Relaxed structures: Ba3Sc2Bi4

Biaxial strain was applied to Ba3Sc2Bi4 in the (100) plane. Positive strain is tensile. Indices refer to the conventional cell of the ordered crystal (C2/m). The atoms and the rest of the lattice relaxed, so that the only stress is the imposed one.

Ba3Sc2Bi4 (C2/m), relaxed in r2SCAN (VASP):
{"group": "C2/m", "cell": {"a": 15.809, "b": 4.954, "c": 10.803, "beta": 122.35}, "sites": [["Ba", "2a", 0, 0, 0], ["Ba", "4i", 0.1334, 0.5, 0.7364], ["Bi", "4i", 0.0983, 0, 0.4063], ["Bi", "4i", 0.1804, 0.5, 0.0942], ["Sc", "4i", 0.1851, 0.5, 0.3573]]}

Ba3Sc2Bi4 (C2/m), -1.5% biaxial strain in the (100) plane, relaxed in r2SCAN (VASP):
{"group": "C2/m", "cell": {"a": 15.892, "b": 4.879, "c": 10.644, "beta": 121.73}, "sites": [["Ba", "2a", 0, 0, 0], ["Ba", "4i", 0.1333, 0.5, 0.7329], ["Bi", "4i", 0.0986, 0, 0.4103], ["Bi", "4i", 0.1797, 0.5, 0.0915], ["Sc", "4i", 0.1856, 0.5, 0.3579]]}

Ba3Sc2Bi4 (C2/m), -1.5% biaxial strain in the (100) plane, relaxed in PBEsol (GPAW):
{"group": "C2/m", "cell": {"a": 15.293, "b": 4.856, "c": 10.337, "beta": 120.34}, "sites": [["Ba", "2a", 0, 0, 0], ["Ba", "4i", 0.1313, 0.5, 0.7246], ["Bi", "4i", 0.0961, 0, 0.4113], ["Bi", "4i", 0.1815, 0.5, 0.0876], ["Sc", "4i", 0.1848, 0.5, 0.3586]]}

Ba3Sc2Bi4 (C2/m), -0.75% biaxial strain in the (100) plane, relaxed in r2SCAN (VASP):
{"group": "C2/m", "cell": {"a": 15.85, "b": 4.916, "c": 10.725, "beta": 122.04}, "sites": [["Ba", "2a", 0, 0, 0], ["Ba", "4i", 0.1333, 0.5, 0.7346], ["Bi", "4i", 0.0985, 0, 0.4084], ["Bi", "4i", 0.18, 0.5, 0.0929], ["Sc", "4i", 0.1854, 0.5, 0.3576]]}

Ba3Sc2Bi4 (C2/m), -0.75% biaxial strain in the (100) plane, relaxed in PBEsol (GPAW):
{"group": "C2/m", "cell": {"a": 15.269, "b": 4.893, "c": 10.416, "beta": 120.73}, "sites": [["Ba", "2a", 0, 0, 0], ["Ba", "4i", 0.1319, 0.5, 0.7261], ["Bi", "4i", 0.0962, 0, 0.4102], ["Bi", "4i", 0.1814, 0.5, 0.0887], ["Sc", "4i", 0.1841, 0.5, 0.3579]]}

Ba3Sc2Bi4 (C2/m), +0.75% biaxial strain in the (100) plane, relaxed in r2SCAN (VASP):
{"group": "C2/m", "cell": {"a": 15.772, "b": 4.99, "c": 10.887, "beta": 122.66}, "sites": [["Ba", "2a", 0, 0, 0], ["Ba", "4i", 0.1332, 0.5, 0.7385], ["Bi", "4i", 0.0981, 0, 0.4037], ["Bi", "4i", 0.1809, 0.5, 0.0958], ["Sc", "4i", 0.1853, 0.5, 0.3572]]}

Ba3Sc2Bi4 (C2/m), +0.75% biaxial strain in the (100) plane, relaxed in PBEsol (GPAW):
{"group": "C2/m", "cell": {"a": 15.222, "b": 4.967, "c": 10.573, "beta": 121.49}, "sites": [["Ba", "2a", 0, 0, 0], ["Ba", "4i", 0.1327, 0.5, 0.7293], ["Bi", "4i", 0.0964, 0, 0.4071], ["Bi", "4i", 0.1814, 0.5, 0.0909], ["Sc", "4i", 0.1829, 0.5, 0.3568]]}

Ba3Sc2Bi4 (C2/m), +1.5% biaxial strain in the (100) plane, relaxed in r2SCAN (VASP):
{"group": "C2/m", "cell": {"a": 15.735, "b": 5.027, "c": 10.968, "beta": 122.97}, "sites": [["Ba", "2a", 0, 0, 0], ["Ba", "4i", 0.1331, 0.5, 0.7409], ["Bi", "4i", 0.0979, 0, 0.4009], ["Bi", "4i", 0.1814, 0.5, 0.0974], ["Sc", "4i", 0.1854, 0.5, 0.3571]]}

Ba3Sc2Bi4 (C2/m), +1.5% biaxial strain in the (100) plane, relaxed in PBEsol (GPAW):
{"group": "C2/m", "cell": {"a": 15.199, "b": 5.004, "c": 10.652, "beta": 121.86}, "sites": [["Ba", "2a", 0, 0, 0], ["Ba", "4i", 0.133, 0.5, 0.7309], ["Bi", "4i", 0.0965, 0, 0.4051], ["Bi", "4i", 0.1815, 0.5, 0.092], ["Sc", "4i", 0.1825, 0.5, 0.3563]]}

Ba3Sc2Bi4 (C2/m), +1.5% biaxial strain in the (100) plane, other dimensions held, relaxed in r2SCAN (VASP):
{"group": "C2/m", "cell": {"a": 15.873, "b": 5.027, "c": 10.968, "beta": 122.72}, "sites": [["Ba", "2a", 0, 0, 0], ["Ba", "4i", 0.1346, 0.5, 0.7418], ["Bi", "4i", 0.0991, 0, 0.4026], ["Bi", "4i", 0.1807, 0.5, 0.0971], ["Sc", "4i", 0.1857, 0.5, 0.3578]]}

Ba3Sc2Bi4 (C2/m), +1.5% biaxial strain in the (100) plane, other dimensions held, relaxed in PBEsol (GPAW):
{"group": "C2/m", "cell": {"a": 15.307, "b": 5.004, "c": 10.652, "beta": 121.49}, "sites": [["Ba", "2a", 0, 0, 0], ["Ba", "4i", 0.134, 0.5, 0.7321], ["Bi", "4i", 0.0975, 0, 0.4063], ["Bi", "4i", 0.181, 0.5, 0.0924], ["Sc", "4i", 0.1833, 0.5, 0.3574]]}
